Relaxed structures: CdSe

In CdSe, a fraction x of the Se atoms was replaced by O. Every composition used one cell of 8 atoms with 4 of these sites, and the atoms and the lattice relaxed.

CdSe (F-43m), relaxed in PBEsol+D3 (GPAW):
{"group": "F-43m", "cell": {"a": 6.011}, "sites": [["Cd", "4a", 0, 0, 0], ["Se", "4c", 0.25, 0.25, 0.25]]}

CdSe (F-43m), relaxed in LAK (VASP):
{"group": "F-43m", "cell": {"a": 6.245}, "sites": [["Cd", "4a", 0, 0, 0], ["Se", "4c", 0.25, 0.25, 0.25]]}

Cd4Se3O (P-43m), relaxed in PBEsol (VASP):
{"group": "P-43m", "cell": {"a": 5.828}, "sites": [["Cd", "4e", 0.2228, 0.2228, 0.7772], ["O", "1a", 0, 0, 0], ["Se", "3c", 0, 0.5, 0.5]]}

Cd4Se3O (P-43m), relaxed in PBEsol+D3 (GPAW):
{"group": "P-43m", "cell": {"a": 5.758}, "sites": [["Cd", "4e", 0.2231, 0.2231, 0.7769], ["O", "1a", 0, 0, 0], ["Se", "3c", 0, 0.5, 0.5]]}

Cd4Se3O (P-43m), relaxed in LAK (VASP):
{"group": "P-43m", "cell": {"a": 5.961}, "sites": [["Cd", "4e", 0.2225, 0.2225, 0.7775], ["O", "1a", 0, 0, 0], ["Se", "3c", 0, 0.5, 0.5]]}

Cd4Se3O (P-43m), relaxed in vdW-DF-cx (SIESTA):
{"group": "P-43m", "cell": {"a": 5.821}, "sites": [["Cd", "4e", 0.2215, 0.2215, 0.7785], ["O", "1a", 0, 0, 0], ["Se", "3c", 0, 0.5, 0.5]]}

Cd2SeO (P-4m2), relaxed in r2SCAN (VASP):
{"group": "P-4m2", "cell": {"a": 4.028, "c": 5.379}, "sites": [["Cd", "2g", 0, 0.5, 0.1889], ["O", "1b", 0.5, 0.5, 0], ["Se", "1d", 0, 0, 0.5]]}

Cd2SeO (P-4m2), relaxed in PBEsol (VASP):
{"group": "P-4m2", "cell": {"a": 3.988, "c": 5.397}, "sites": [["Cd", "2g", 0, 0.5, 0.1911], ["O", "1b", 0.5, 0.5, 0], ["Se", "1d", 0, 0, 0.5]]}

Cd2SeO (P-4m2), relaxed in PBEsol+D3 (GPAW):
{"group": "P-4m2", "cell": {"a": 4.002, "c": 5.148}, "sites": [["Cd", "2g", 0, 0.5, 0.1873], ["O", "1b", 0.5, 0.5, 0], ["Se", "1d", 0, 0, 0.5]]}

Cd2SeO (P-4m2), relaxed in LAK (VASP):
{"group": "P-4m2", "cell": {"a": 4.062, "c": 5.547}, "sites": [["Cd", "2g", 0, 0.5, 0.1915], ["O", "1b", 0.5, 0.5, 0], ["Se", "1d", 0, 0, 0.5]]}

Cd2SeO (P-4m2), relaxed in vdW-DF-cx (SIESTA):
{"group": "P-4m2", "cell": {"a": 4.043, "c": 5.171}, "sites": [["Cd", "2g", 0, 0.5, 0.182], ["O", "1b", 0.5, 0.5, 0], ["Se", "1d", 0, 0, 0.5]]}

Cd4SeO3 (P-43m), relaxed in PBEsol (VASP):
{"group": "P-43m", "cell": {"a": 5.31}, "sites": [["Cd", "4e", 0.2229, 0.2229, 0.2229], ["O", "3d", 0, 0, 0.5], ["Se", "1b", 0.5, 0.5, 0.5]]}

Cd4SeO3 (P-43m), relaxed in PBEsol+D3 (GPAW):
{"group": "P-43m", "cell": {"a": 5.257}, "sites": [["Cd", "4e", 0.2231, 0.2231, 0.2231], ["O", "3d", 0, 0, 0.5], ["Se", "1b", 0.5, 0.5, 0.5]]}

Cd4SeO3 (P-43m), relaxed in LAK (VASP):
{"group": "P-43m", "cell": {"a": 5.412}, "sites": [["Cd", "4e", 0.2237, 0.2237, 0.2237], ["O", "3d", 0, 0, 0.5], ["Se", "1b", 0.5, 0.5, 0.5]]}

Cd4SeO3 (P-43m), relaxed in vdW-DF-cx (SIESTA):
{"group": "P-43m", "cell": {"a": 5.298}, "sites": [["Cd", "4e", 0.2217, 0.2217, 0.2217], ["O", "3d", 0, 0, 0.5], ["Se", "1b", 0.5, 0.5, 0.5]]}

CdO (F-43m), relaxed in PBEsol+D3 (GPAW):
{"group": "F-43m", "cell": {"a": 5.038}, "sites": [["Cd", "4a", 0, 0, 0], ["O", "4c", 0.25, 0.25, 0.25]]}

CdO (F-43m), relaxed in LAK (VASP):
{"group": "F-43m", "cell": {"a": 5.159}, "sites": [["Cd", "4a", 0, 0, 0], ["O", "4c", 0.25, 0.25, 0.25]]}

CdO (F-43m), relaxed in vdW-DF-cx (SIESTA):
{"group": "F-43m", "cell": {"a": 5.058}, "sites": [["Cd", "4a", 0, 0, 0], ["O", "4c", 0.25, 0.25, 0.25]]}
